Relaxed structures from a DFT study of interstitial Al in TeO2 (P41212)

They can include metastable forms and reference structures, such as a clean host or a free molecule. Learned potentials proposed many of the starting structures, and made any amorphous part.

A periodic cell (AlO32Te16, charge +3), relaxed in HSE06:
49
Lattice="-9.6885 0 0 0 -9.6885 0 -4.8443 -4.8443 7.7035" pbc="T T T"
O -3.182 -5.984 0.446
O -8.488 -1.231 0.38
O -7.942 -5.91 0.463
O -3.156 -1.153 0.479
O -8.972 -8.365 1.251
O -4.166 -8.405 1.32
O -9.167 -3.7 1.42
O -4.26 -3.594 1.394
Al -9.339 -1.99 1.695
Te -2.557 -7.165 1.772
Te -7.486 -7.133 1.82
Te -2.769 -2.366 1.836
O -10.589 -10.603 2.446
O -11.094 -5.572 2.421
O -6.129 -5.472 2.523
O -6.009 -10.458 2.597
Te -6.644 -2.572 2.553
O -8.304 -11.628 3.136
O -8.622 -6.675 3.239
O -3.686 -11.417 3.323
O -3.719 -6.789 3.264
Te -4.776 -5.239 3.774
Te -9.882 -5.093 3.775
Te -4.885 -9.674 3.967
Te -9.852 -9.644 3.983
O -6.516 -8.49 4.335
O -11.375 -3.665 4.279
O -6.399 -3.297 4.32
O -11.445 -8.601 4.359
O -10.392 -6.172 5.221
O -10.238 -10.913 5.265
O -5.454 -6.118 5.277
O -5.464 -10.755 5.35
Te -11.948 -12.262 5.673
Te -11.988 -7.405 5.821
Te -7.07 -7.37 5.754
Te -7.201 -11.97 5.85
O -13.249 -4.088 6.138
O -13.325 -8.945 6.245
O -8.514 -8.931 6.237
O -8.314 -3.977 6.212
O -10.849 -12.786 7.11
O -6.059 -12.459 7.191
O -10.903 -7.95 7.217
O -6.063 -7.97 7.205
Te -4.74 -14.264 7.508
Te -9.505 -14.283 7.552
Te -14.424 -9.632 7.631
Te -9.626 -9.549 7.611

A periodic cell (AlO32Te16, charge +2, net moment 1 μB), relaxed in HSE06:
49
Lattice="-9.6885 0 0 0 -9.6885 0 -4.8443 -4.8443 7.7035" pbc="T T T"
Te -9.49 -4.661 0.026
Te -4.581 -9.607 0.171
Te -1.04 -9.275 0.427
O -7.676 -1.304 0.372
O -3.119 -6.033 0.574
O -7.953 -5.935 0.602
O -3.168 -1.222 0.682
O -9.003 -8.717 1.042
O -4.165 -3.63 1.422
O -8.947 -3.49 1.398
O -4.223 -8.402 1.569
Te -7.337 -2.341 1.923
Te -2.627 -2.484 2.024
Te -2.628 -7.017 2.079
Te -7.327 -6.915 2.059
O -6.05 -10.335 2.379
O -10.895 -10.431 2.462
O -10.965 -5.496 2.476
O -6.177 -5.477 2.579
O -8.427 -11.398 3.307
O -3.677 -11.555 3.434
O -8.629 -6.623 3.363
O -3.74 -6.508 3.481
Te -5.029 -9.743 3.824
Te -9.787 -9.875 3.891
Te -9.832 -4.987 3.892
Te -5.021 -4.894 4.048
O -11.371 -3.556 4.204
O -11.373 -8.544 4.34
O -6.52 -8.407 4.284
O -6.65 -3.623 4.421
O -5.671 -10.823 5.212
O -10.316 -10.986 5.291
O -10.403 -6.007 5.329
O -5.613 -6.032 5.379
Te -12.128 -12.249 5.589
Te -7.174 -12.074 5.719
Te -11.933 -7.495 5.786
Te -7.096 -7.427 5.801
O -13.316 -4.152 5.93
O -8.333 -9.09 6.287
O -13.23 -9.036 6.287
O -8.211 -13.776 6.632
O -5.86 -12.488 7.031
O -10.749 -8.044 7.137
O -11.288 -13.114 7.176
O -5.984 -7.964 7.188
Al -12.704 -14.202 7.54
Te -9.508 -9.582 7.66

A periodic cell (AlO32Te16, charge +1), relaxed in HSE06:
49
Lattice="-9.6885 0 0 0 -9.6885 0 -4.8443 -4.8443 7.7035" pbc="T T T"
Te -9.51 -4.671 0.037
Te -4.568 -9.625 0.172
O -7.68 -1.32 0.384
Te -1.047 -9.16 0.452
O -3.061 -6.104 0.565
O -7.97 -5.94 0.576
O -3.16 -1.219 0.705
O -8.923 -8.615 1.079
O -4.112 -3.666 1.432
O -8.943 -3.509 1.41
O -4.231 -8.413 1.573
Te -7.339 -2.352 1.939
Te -7.357 -6.945 2.026
Te -2.64 -7.062 2.119
Te -2.572 -2.459 2.054
O -6.048 -10.322 2.368
O -10.933 -5.472 2.458
O -6.248 -5.446 2.546
O -10.938 -10.485 2.555
O -8.439 -11.369 3.281
O -8.638 -6.647 3.35
O -3.687 -11.559 3.429
O -3.86 -6.425 3.463
Te -5.027 -9.715 3.808
Te -9.803 -9.892 3.933
Te -9.812 -5.002 3.882
Te -5.059 -4.894 3.987
O -11.326 -3.541 4.2
O -6.504 -8.362 4.274
O -6.757 -3.584 4.345
O -11.385 -8.593 4.41
O -5.707 -10.773 5.173
O -10.282 -11.009 5.344
O -10.406 -6.033 5.313
O -5.669 -5.977 5.369
Te -12.123 -12.286 5.601
Te -7.183 -12.068 5.701
Te -11.928 -7.508 5.83
Te -7.069 -7.383 5.803
O -13.244 -4.207 5.905
O -8.323 -9.091 6.301
O -13.247 -9.032 6.306
O -8.206 -13.77 6.642
O -5.76 -12.535 6.833
O -11.298 -13.138 7.2
O -10.75 -8.068 7.175
O -5.962 -7.954 7.174
Al -12.75 -14.224 7.561
Te -9.46 -9.611 7.684

A periodic cell (AlO32Te16, charge +3), relaxed in DD-RSH-CAM:
49
Lattice="-9.6885 0 0 0 -9.6885 0 -4.8443 -4.8443 7.7035" pbc="T T T"
O -8.522 -1.19 0.422
O -3.179 -5.955 0.489
O -7.959 -5.877 0.503
O -3.165 -1.133 0.504
O -8.965 -8.328 1.226
O -4.144 -8.38 1.284
O -9.192 -3.68 1.397
O -4.255 -3.573 1.366
Al -9.356 -1.989 1.699
Te -7.512 -7.108 1.822
Te -2.567 -7.144 1.774
Te -2.799 -2.358 1.825
O -11.112 -5.585 2.449
O -10.587 -10.611 2.462
O -6.037 -10.476 2.633
O -6.141 -5.488 2.56
Te -6.672 -2.564 2.574
O -8.319 -11.637 3.117
O -3.731 -6.782 3.237
O -8.643 -6.655 3.214
O -3.706 -11.414 3.293
Te -4.781 -5.279 3.778
Te -9.906 -5.116 3.777
Te -9.875 -9.669 3.978
Te -4.908 -9.701 3.958
O -11.367 -3.696 4.308
O -6.411 -3.271 4.327
O -11.444 -8.63 4.374
O -6.494 -8.515 4.354
O -10.26 -10.926 5.239
O -10.412 -6.214 5.181
O -5.453 -10.767 5.337
O -5.465 -6.154 5.252
Te -11.93 -12.293 5.677
Te -7.048 -7.399 5.746
Te -7.179 -11.956 5.849
Te -11.968 -7.439 5.807
O -13.221 -4.081 6.18
O -8.286 -3.937 6.232
O -13.307 -8.943 6.276
O -8.478 -8.936 6.269
O -10.817 -12.791 7.083
O -6.045 -12.449 7.164
O -10.872 -7.981 7.169
O -6.039 -7.972 7.174
Te -9.475 -14.253 7.539
Te -14.413 -14.241 7.518
Te -14.41 -9.613 7.632
Te -9.596 -9.537 7.612

A periodic cell (AlO32Te16, charge +2, net moment 1 μB), relaxed in DD-RSH-CAM:
49
Lattice="-9.6885 0 0 0 -9.6885 0 -4.8443 -4.8443 7.7035" pbc="T T T"
Te -9.467 -4.631 0.026
Te -4.548 -9.596 0.175
Te -1.006 -9.249 0.422
O -7.652 -1.288 0.396
O -3.142 -6.008 0.61
O -7.954 -5.899 0.637
O -3.171 -1.195 0.701
O -8.983 -8.709 1.022
O -4.154 -3.594 1.387
O -8.923 -3.458 1.363
O -4.207 -8.398 1.544
Te -7.347 -2.32 1.924
Te -2.653 -2.455 2.018
Te -2.646 -7.004 2.078
Te -7.338 -6.88 2.066
O -6.065 -10.338 2.396
O -10.9 -10.437 2.467
O -10.998 -5.518 2.507
O -6.191 -5.471 2.609
O -8.437 -11.389 3.278
O -8.635 -6.584 3.339
O -3.701 -11.529 3.395
O -3.775 -6.493 3.442
Te -5.054 -9.768 3.826
Te -9.808 -9.904 3.888
Te -9.876 -5 3.896
Te -5.038 -4.913 4.043
O -11.388 -3.592 4.229
O -6.514 -8.44 4.318
O -11.362 -8.577 4.365
O -6.637 -3.65 4.458
O -5.684 -10.863 5.18
O -10.329 -11.021 5.256
O -5.622 -6.058 5.34
O -10.425 -6.04 5.3
Te -12.129 -12.29 5.6
Te -7.163 -12.096 5.717
Te -11.913 -7.523 5.781
Te -7.075 -7.448 5.804
O -13.304 -4.155 5.962
O -8.303 -9.076 6.327
O -13.198 -9.034 6.317
O -8.21 -13.756 6.643
O -5.881 -12.49 7.033
O -10.723 -8.044 7.106
O -11.301 -13.113 7.169
O -5.941 -7.973 7.151
Al -12.682 -14.209 7.55
Te -9.489 -9.556 7.663

A periodic cell (AlO32Te16, charge +1), relaxed in DD-RSH-CAM:
49
Lattice="-9.6885 0 0 0 -9.6885 0 -4.8443 -4.8443 7.7035" pbc="T T T"
Te -9.484 -4.64 0.033
Te -4.531 -9.61 0.179
Te -1.004 -9.13 0.448
O -7.661 -1.3 0.402
O -3.081 -6.084 0.608
O -7.982 -5.911 0.606
O -3.154 -1.189 0.722
O -8.897 -8.596 1.042
O -4.1 -3.631 1.405
O -8.924 -3.478 1.376
O -4.216 -8.41 1.559
Te -7.352 -2.327 1.935
Te -7.374 -6.918 2.024
Te -2.669 -7.039 2.138
Te -2.597 -2.419 2.055
O -6.066 -10.326 2.382
O -10.972 -5.492 2.491
O -10.954 -10.502 2.576
O -6.281 -5.436 2.573
O -8.454 -11.363 3.253
O -8.656 -6.628 3.316
O -3.708 -11.539 3.403
O -3.906 -6.388 3.416
Te -5.055 -9.748 3.806
Te -9.827 -9.927 3.936
Te -9.85 -5.022 3.885
Te -5.099 -4.894 3.98
O -11.331 -3.574 4.225
O -6.498 -8.395 4.302
O -11.365 -8.63 4.441
O -6.768 -3.6 4.369
O -5.724 -10.812 5.144
O -10.286 -11.045 5.323
O -10.422 -6.068 5.285
O -5.696 -5.998 5.322
Te -12.109 -12.335 5.62
Te -7.174 -12.088 5.699
Te -11.898 -7.537 5.829
Te -7.051 -7.408 5.799
O -13.234 -4.21 5.928
O -8.287 -9.087 6.343
O -13.207 -9.033 6.334
O -8.193 -13.748 6.663
O -5.767 -12.539 6.826
O -5.915 -7.959 7.129
O -11.289 -13.14 7.194
O -10.718 -8.069 7.151
Al -12.722 -14.225 7.559
Te -9.436 -9.588 7.693

A periodic cell (AlO32Te16, charge +2, atomic moments summing to 0.7 μB), relaxed in r2SCAN:
49
Lattice="-9.6885 0 0 0 -9.6885 0 -4.8443 -4.8443 7.7035" pbc="T T T"
Te -9.63 -4.772 0.005
O -3.036 -1.134 0.375
O -3.079 -6.049 0.505
O -7.994 -5.917 0.509
O -7.961 -1.434 0.858
O -4.123 -3.641 1.244
O -9.007 -8.349 1.321
O -4.165 -8.435 1.363
Te -6.227 -2.034 1.479
O -9.259 -3.725 1.556
Te -2.668 -2.363 1.77
Te -7.445 -7.104 1.885
Te -2.577 -7.174 1.974
Al -9.074 -2.086 2.085
O -10.479 -10.671 2.438
O -6.136 -5.503 2.433
O -11.059 -5.583 2.498
O -6.25 -10.06 2.588
O -3.889 -11.392 3.031
O -3.772 -6.688 3.346
O -8.571 -6.646 3.328
O -8.459 -11.422 3.705
Te -9.843 -5.067 3.847
Te -5.01 -4.987 3.828
Te -4.941 -9.639 3.905
Te -9.654 -9.803 4.042
O -11.489 -8.564 4.324
O -11.38 -3.585 4.299
O -6.512 -3.617 4.261
O -6.487 -8.418 4.416
O -5.455 -10.889 5.209
O -10.403 -6.137 5.294
O -5.582 -6.003 5.339
O -10.415 -10.823 5.427
Te -7.109 -12.137 5.586
Te -11.982 -12.239 5.729
Te -12.028 -7.441 5.731
Te -7.109 -7.32 5.813
O -8.43 -9.134 6.194
O -8.371 -4.07 6.15
O -13.388 -8.948 6.322
O -13.171 -4.193 6.252
O -5.942 -12.742 7.064
O -10.854 -12.76 7.17
O -10.915 -8.045 7.163
O -6.08 -7.922 7.273
Te -9.492 -14.286 7.559
Te -4.792 -14.195 7.566
Te -9.493 -9.775 7.613
